Relaxed structures: Zr2WMoS8

A uniaxial stress strained Zr2WMoS8 along [1-100]. Positive strain is tensile. The atoms and the rest of the lattice relaxed, so that the only stress is the imposed one.

Zr2WMoS8 (P3m1), -1.5% uniaxial strain along [1-100], relaxed in PBE+D3(BJ) (VASP):
{"group": "Cm", "cell": {"a": 5.689, "b": 3.353, "c": 24.16, "beta": 90.14}, "sites": [["Mo", "2a", 0.3328, 0, 0.373], ["S", "2a", 0.3344, 0, 0.0645], ["S", "2a", 0.3356, 0, 0.1902], ["S", "2a", 0.336, 0, 0.5546], ["S", "2a", 0.3367, 0, 0.6901], ["S", "2a", 0.4966, 0.5, 0.8095], ["S", "2a", 0.4973, 0.5, 0.945], ["S", "2a", 0.4977, 0.5, 0.3106], ["S", "2a", 0.499, 0.5, 0.4356], ["W", "2a", 0.0006, 0, 0.1274], ["Zr", "2a", 0.3342, 0, 0.877], ["Zr", "2a", 0.4991, 0.5, 0.6225]]}

Zr2WMoS8 (P3m1), -0.75% uniaxial strain along [1-100], relaxed in PBE+D3(BJ) (VASP):
{"group": "Cm", "cell": {"a": 5.732, "b": 3.343, "c": 24.143, "beta": 90.08}, "sites": [["Mo", "2a", 0.3331, 0, 0.373], ["S", "2a", 0.3338, 0, 0.0646], ["S", "2a", 0.3345, 0, 0.1901], ["S", "2a", 0.3346, 0, 0.5546], ["S", "2a", 0.335, 0, 0.69], ["S", "2a", 0.4983, 0.5, 0.8096], ["S", "2a", 0.4987, 0.5, 0.945], ["S", "2a", 0.4989, 0.5, 0.3106], ["S", "2a", 0.4996, 0.5, 0.4356], ["W", "2a", 0.0003, 0, 0.1274], ["Zr", "2a", 0.3337, 0, 0.877], ["Zr", "2a", 0.4996, 0.5, 0.6225]]}

Zr2WMoS8 (P3m1), +0.75% uniaxial strain along [1-100], relaxed in PBE+D3(BJ) (VASP):
{"group": "Cm", "cell": {"a": 5.819, "b": 3.323, "c": 24.11, "beta": 90.09}, "sites": [["Mo", "2a", 0.1664, 0.5, 0.3731], ["S", "2a", 0.167, 0.5, 0.0647], ["S", "2a", 0.1679, 0.5, 0.19], ["S", "2a", 0.1679, 0.5, 0.5547], ["S", "2a", 0.1684, 0.5, 0.6899], ["S", "2a", 0.4982, 0.5, 0.8097], ["S", "2a", 0.4988, 0.5, 0.9448], ["S", "2a", 0.4988, 0.5, 0.3107], ["S", "2a", 0.4997, 0.5, 0.4355], ["W", "2a", 0.0002, 0, 0.1274], ["Zr", "2a", 0.1671, 0.5, 0.877], ["Zr", "2a", 0.4995, 0.5, 0.6225]]}

Zr2WMoS8 (P3m1), +1.5% uniaxial strain along [1-100], relaxed in PBE+D3(BJ) (VASP):
{"group": "Cm", "cell": {"a": 5.862, "b": 3.314, "c": 24.094, "beta": 90.19}, "sites": [["Mo", "2a", 0.1663, 0.5, 0.3731], ["S", "2a", 0.1673, 0.5, 0.0647], ["S", "2a", 0.169, 0.5, 0.1899], ["S", "2a", 0.1702, 0.5, 0.5548], ["S", "2a", 0.1713, 0.5, 0.6898], ["S", "2a", 0.4953, 0.5, 0.8097], ["S", "2a", 0.4963, 0.5, 0.9448], ["S", "2a", 0.4978, 0.5, 0.3108], ["S", "2a", 0.4995, 0.5, 0.4355], ["W", "2a", 0.0005, 0, 0.1273], ["Zr", "2a", 0.0004, 0, 0.6225], ["Zr", "2a", 0.1662, 0.5, 0.877]]}

Zr2WMoS8 (P3m1), +1.5% uniaxial strain along [1-100], other dimensions held, relaxed in PBE+D3(BJ) (VASP):
{"group": "Cm", "cell": {"a": 5.862, "b": 3.335, "c": 24.131, "beta": 90.0}, "sites": [["Mo", "2a", 0.1664, 0.5, 0.3731], ["S", "2a", 0.1677, 0.5, 0.0649], ["S", "2a", 0.1677, 0.5, 0.1897], ["S", "2a", 0.1688, 0.5, 0.6896], ["S", "2a", 0.169, 0.5, 0.555], ["S", "2a", 0.4975, 0.5, 0.9446], ["S", "2a", 0.4979, 0.5, 0.8099], ["S", "2a", 0.499, 0.5, 0.311], ["S", "2a", 0.4991, 0.5, 0.4353], ["W", "2a", 0.0003, 0, 0.1274], ["Zr", "2a", 0.167, 0.5, 0.877], ["Zr", "2a", 0.4997, 0.5, 0.6225]]}
